Relaxed structures: Ag4InGa

Biaxial strain was applied to Ag4InGa in the (100) plane. Positive strain is tensile. Indices refer to the conventional cell of the ordered crystal (Cmcm). The atoms and the rest of the lattice relaxed, so that the only stress is the imposed one.

Ag4InGa (Cmcm), relaxed in r2SCAN:
{"group": "Cmcm", "cell": {"a": 8.641, "b": 10.991, "c": 4.57}, "sites": [["Ag", "8g", 0.165, 0.1689, 0.75], ["Ag", "8g", 0.1702, 0.4267, 0.75], ["Ga", "4c", 0, 0.0621, 0.25], ["In", "4c", 0, 0.3228, 0.25]]}

Ag4InGa (Cmcm), relaxed in PBEsol:
{"group": "Cmcm", "cell": {"a": 8.521, "b": 10.893, "c": 4.531}, "sites": [["Ag", "8g", 0.1643, 0.1694, 0.75], ["Ag", "8g", 0.1718, 0.4269, 0.75], ["Ga", "4c", 0, 0.0638, 0.25], ["In", "4c", 0, 0.3261, 0.25]]}

Ag4InGa (Cmcm), relaxed in HSE06:
{"group": "Cmcm", "cell": {"a": 8.692, "b": 11.083, "c": 4.59}, "sites": [["Ag", "8g", 0.165, 0.1697, 0.75], ["Ag", "8g", 0.1699, 0.4271, 0.75], ["Ga", "4c", 0, 0.0626, 0.25], ["In", "4c", 0, 0.3231, 0.25]]}

Ag4InGa (Cmcm), relaxed in HSE12s:
{"group": "Cmcm", "cell": {"a": 8.718, "b": 11.106, "c": 4.596}, "sites": [["Ag", "8g", 0.1653, 0.17, 0.75], ["Ag", "8g", 0.1695, 0.4273, 0.75], ["Ga", "4c", 0, 0.0623, 0.25], ["In", "4c", 0, 0.3222, 0.25]]}

Ag4InGa (Cmcm), -0.5% biaxial strain in the (100) plane, relaxed in r2SCAN:
{"group": "Cmcm", "cell": {"a": 8.673, "b": 10.937, "c": 4.546}, "sites": [["Ag", "8g", 0.1647, 0.1685, 0.75], ["Ag", "8g", 0.1698, 0.4265, 0.75], ["Ga", "4c", 0, 0.0622, 0.25], ["In", "4c", 0, 0.3228, 0.25]]}

Ag4InGa (Cmcm), -0.5% biaxial strain in the (100) plane, relaxed in PBEsol:
{"group": "Cmcm", "cell": {"a": 8.553, "b": 10.839, "c": 4.508}, "sites": [["Ag", "8g", 0.164, 0.169, 0.75], ["Ag", "8g", 0.1714, 0.4266, 0.75], ["Ga", "4c", 0, 0.0639, 0.25], ["In", "4c", 0, 0.326, 0.25]]}

Ag4InGa (Cmcm), -0.5% biaxial strain in the (100) plane, relaxed in HSE06:
{"group": "Cmcm", "cell": {"a": 8.719, "b": 11.027, "c": 4.567}, "sites": [["Ag", "8g", 0.1648, 0.1692, 0.75], ["Ag", "8g", 0.1695, 0.4269, 0.75], ["Ga", "4c", 0, 0.0626, 0.25], ["In", "4c", 0, 0.323, 0.25]]}

Ag4InGa (Cmcm), -1% biaxial strain in the (100) plane, relaxed in r2SCAN:
{"group": "Cmcm", "cell": {"a": 8.706, "b": 10.882, "c": 4.524}, "sites": [["Ag", "8g", 0.1645, 0.1679, 0.75], ["Ag", "8g", 0.1694, 0.4262, 0.75], ["Ga", "4c", 0, 0.0624, 0.25], ["In", "4c", 0, 0.3228, 0.25]]}

Ag4InGa (Cmcm), -1% biaxial strain in the (100) plane, relaxed in PBEsol:
{"group": "Cmcm", "cell": {"a": 8.584, "b": 10.784, "c": 4.486}, "sites": [["Ag", "8g", 0.1637, 0.1684, 0.75], ["Ag", "8g", 0.1711, 0.4264, 0.75], ["Ga", "4c", 0, 0.064, 0.25], ["In", "4c", 0, 0.3258, 0.25]]}

Ag4InGa (Cmcm), -1% biaxial strain in the (100) plane, relaxed in HSE06:
{"group": "Cmcm", "cell": {"a": 8.747, "b": 10.972, "c": 4.544}, "sites": [["Ag", "8g", 0.1645, 0.1687, 0.75], ["Ag", "8g", 0.1691, 0.4267, 0.75], ["Ga", "4c", 0, 0.0627, 0.25], ["In", "4c", 0, 0.3229, 0.25]]}

Ag4InGa (Cmcm), -1.5% biaxial strain in the (100) plane, relaxed in r2SCAN:
{"group": "Cmcm", "cell": {"a": 8.743, "b": 10.827, "c": 4.501}, "sites": [["Ag", "8g", 0.1642, 0.1672, 0.75], ["Ag", "8g", 0.1689, 0.4259, 0.75], ["Ga", "4c", 0, 0.0626, 0.25], ["In", "4c", 0, 0.3228, 0.25]]}

Ag4InGa (Cmcm), -1.5% biaxial strain in the (100) plane, relaxed in PBEsol:
{"group": "Cmcm", "cell": {"a": 8.62, "b": 10.73, "c": 4.463}, "sites": [["Ag", "8g", 0.1633, 0.1678, 0.75], ["Ag", "8g", 0.1706, 0.4261, 0.75], ["Ga", "4c", 0, 0.0641, 0.25], ["In", "4c", 0, 0.3258, 0.25]]}

Ag4InGa (Cmcm), -1.5% biaxial strain in the (100) plane, relaxed in HSE06:
{"group": "Cmcm", "cell": {"a": 8.779, "b": 10.916, "c": 4.521}, "sites": [["Ag", "8g", 0.1642, 0.1681, 0.75], ["Ag", "8g", 0.1687, 0.4264, 0.75], ["Ga", "4c", 0, 0.0628, 0.25], ["In", "4c", 0, 0.3229, 0.25]]}

Ag4InGa (Cmcm), -1.5% biaxial strain in the (100) plane, relaxed in HSE12s:
{"group": "Cmcm", "cell": {"a": 8.803, "b": 10.94, "c": 4.527}, "sites": [["Ag", "8g", 0.1645, 0.1683, 0.75], ["Ag", "8g", 0.1682, 0.4266, 0.75], ["Ga", "4c", 0, 0.0625, 0.25], ["In", "4c", 0, 0.3221, 0.25]]}

Ag4InGa (Cmcm), -1.5% biaxial strain in the (100) plane, other dimensions held, relaxed in r2SCAN:
{"group": "Cmcm", "cell": {"a": 8.642, "b": 10.827, "c": 4.501}, "sites": [["Ag", "8g", 0.1644, 0.1682, 0.75], ["Ag", "8g", 0.1694, 0.4264, 0.75], ["Ga", "4c", 0, 0.0623, 0.25], ["In", "4c", 0, 0.3224, 0.25]]}

Ag4InGa (Cmcm), -1.5% biaxial strain in the (100) plane, other dimensions held, relaxed in PBEsol:
{"group": "Cmcm", "cell": {"a": 8.521, "b": 10.73, "c": 4.463}, "sites": [["Ag", "8g", 0.1637, 0.1686, 0.75], ["Ag", "8g", 0.1709, 0.4265, 0.75], ["Ga", "4c", 0, 0.0638, 0.25], ["In", "4c", 0, 0.3252, 0.25]]}

Ag4InGa (Cmcm), -1.5% biaxial strain in the (100) plane, other dimensions held, relaxed in HSE06:
{"group": "Cmcm", "cell": {"a": 8.691, "b": 10.916, "c": 4.521}, "sites": [["Ag", "8g", 0.1644, 0.1688, 0.75], ["Ag", "8g", 0.1691, 0.4268, 0.75], ["Ga", "4c", 0, 0.0627, 0.25], ["In", "4c", 0, 0.3227, 0.25]]}
